Magnetic moments of Cs2V6O13 (C2/m)

The starting structure is that of Rb2Ti6O13 (C2/m), with Ti replaced by V, and Rb replaced by Cs.

Method
VASP relaxed the atoms and the lattice in PBE+U, with PBE PAW potentials (O, V_pv, Cs_sv), a 520 eV cutoff, Gaussian smearing of 0.05 eV, U = 3.25 eV on V d and 6×6×3 k-points along the computed cell's own vectors. r2SCAN was run once at that geometry, with no U, from the same starting spins. The spins are collinear and spin–orbit coupling is left out, so no moment has an orbital part. An atom's moment is the part within a sphere round it, so the atoms' moments needn't add up to the cell's. In a test, such moments on V to Ni lay typically 0.2 to 0.4 μB from measured ordered moments. In a test, a search of spin orders like the one below ended with antiparallel spins for three in four known antiferromagnets, and with parallel ones for seven in eight ferromagnets.

Computing times, on virtual CPUs of a shared Intel Xeon server
Method | k-points | Work | Runs | Total CPU time
PBE+U (VASP) | 6×6×3 | 1 cell of 21 atoms, relaxed | 9 | 8.2 h
r2SCAN (VASP) | 6×6×3 | 1 cell of 21 atoms, fixed geometry | 1 | 82 min
A total includes any relaxation, mostly from another method's geometry, and further runs for band edges, spin states, other properties or references, whose cells and meshes can differ.

The PBE+U formation energy is against the pure elements, each relaxed by the same method but with no U on V. It includes the fitted corrections of Wang et al. (2021) that the Materials Project uses: −0.687 eV for each O and −1.700 eV for each V. In a test on known compounds, such values lay typically 0.05 eV per atom from measured enthalpies, and over 0.18 in one case of ten. It doesn't show whether the crystal is stable against other compounds.

Structure
The crystal is monoclinic (C2/m). Its 21-atom cell in POSCAR format:
Cs2V6O13
1.0
0 -3.9434 0
-8.2313 1.9717 0.007
1.7079 0 -8.859
O V Cs
13 6 2
Direct
0 0 0
0.7658 0.5317 0.7621
0.2342 0.4683 0.2379
0.9147 0.8293 0.7178
0.0853 0.1707 0.2822
0.7043 0.4086 0.4226
0.2957 0.5914 0.5774
0.8568 0.7135 0.3934
0.1432 0.2865 0.6066
0.6425 0.285 0.1003
0.3575 0.715 0.8997
0.8234 0.6468 0.0843
0.1766 0.3532 0.9157
0.8857 0.7714 0.8998
0.1143 0.2286 0.1002
0.8185 0.637 0.5592
0.1815 0.363 0.4408
0.7571 0.5142 0.211
0.2429 0.4858 0.789
0.5455 0.091 0.7431
0.4545 0.909 0.2569

Spin moments in μB, in the same order of atoms:
PBE+U: 0.00 0.01 −0.01 −0.03 0.03 0.01 −0.02 0.08 −0.08 0.03 −0.03 0.08 −0.08 0.98 −0.98 −1.03 1.03 −1.06 1.06 0.00 0.00
r2SCAN: 0.00 0.02 −0.02 −0.03 0.03 0.02 −0.02 0.10 −0.10 0.04 −0.04 0.09 −0.09 0.89 −0.89 −1.00 1.00 −1.03 1.03 0.00 0.00

Results
Property | Method and value
Net spin moment of the 21-atom cell | PBE+U gives 0.00 μB, r2SCAN gives 0.00 μB
Formation energy | PBE+U gives −2.421 eV/atom
Volume | PBE+U gives 13.69 Å³ per atom

In PBE+U the state given has antiparallel spins that cancel, and a gap at the computed k-points. Its spins started with sizes of 3 μB on V. The crystal was first relaxed from a start with parallel spins, and two other patterns of signs were then tried at that geometry. The lower lay 5 meV per atom of V below the first state, so it was relaxed in its turn and is the one given. The first had parallel spins, with a net moment of 6.00 μB for this cell. So small a difference leaves the true order open. The relaxation kept the symmetry of the atoms and their starting spins. Any distortions of under 0.02 Å were then averaged out.